Triclinic Cd2HgSSe2 from first principles

This crystal was modelled from Cd3SSe2 (Cc) by replacing 33.3% of the Cd by Hg in an ordered pattern.

Structure relaxed by r2SCAN in our DFT code. Relaxed separately: the hybrid HSE06 (our DFT code) and PBEsol (our DFT code).

Computing times, on virtual CPUs of a shared AMD EPYC server
Method | k-points | One run
r2SCAN (our DFT code) | 4×4×4 | 1.9 min on 2 CPUs
PBEsol (our DFT code) | 4×4×4 | 1.7 min on 1 CPU
r2SCAN+rVV10 (VASP) | 4×4×4 | not given
HSE06 (our DFT code) | 2×2×2 | 91 s on 1 CPU
One run is the wall time to compute the 12-atom cell from scratch, at fixed geometry with those k-points, plus any analysis of its bands, orbitals and charges, which differs between methods. Semilocal runs correct the energies, forces and stresses of HSE06 (our DFT code) for a coarse k-mesh, and a single run's time leaves them out.

Spin-orbit coupling is left out of the properties listed below, though the crystal holds Hg. The formation energy's elemental references include the S8 molecule. The HSE06 k-mesh is coarse, which can put its gap about 0.1 eV off.

The crystal is triclinic (P1). Its primitive cell in fractional coordinates:
a, b, c = 7.426, 7.426, 7.426 Å; α, β, γ = 99.6°, 99.58°, 120.02°
S 0.9643 0.8022 0.1343
S 0.801 0.9605 0.6344
Se 0.2938 0.4652 0.1344
Se 0.4627 0.2958 0.6305
Se 0.1328 0.6369 0.6339
Se 0.6327 0.1268 0.1301
Cd 0.9224 0.0779 0.9992
Cd 0.0775 0.921 0.499
Cd 0.2448 0.758 0.0121
Cd 0.4332 0.6004 0.513
Hg 0.761 0.2472 0.5113
Hg 0.5973 0.4318 0.012

Hg has 1 S at 2.58 and 3 Se at 2.67 to 2.68 Å.

Property | r2SCAN | HSE06 | PBEsol
Band gap (eV) | 0.58 | 1.08 | 0.11
Formation energy (eV/atom) | −0.601 | −0.612 | −0.460
Volume per atom (Å³) | 27.86 | 27.93 | 27.15
Bulk modulus (GPa) | n/a | n/a | 55
Harmonic-mean electron mass (m_e) | 0.064 | 0.093 | n/a
Harmonic-mean hole mass (m_e) | 0.17 | 0.26 | n/a

In r2SCAN the gap is direct.

At 0 K, r2SCAN finds no imaginary vibration at the zone centre.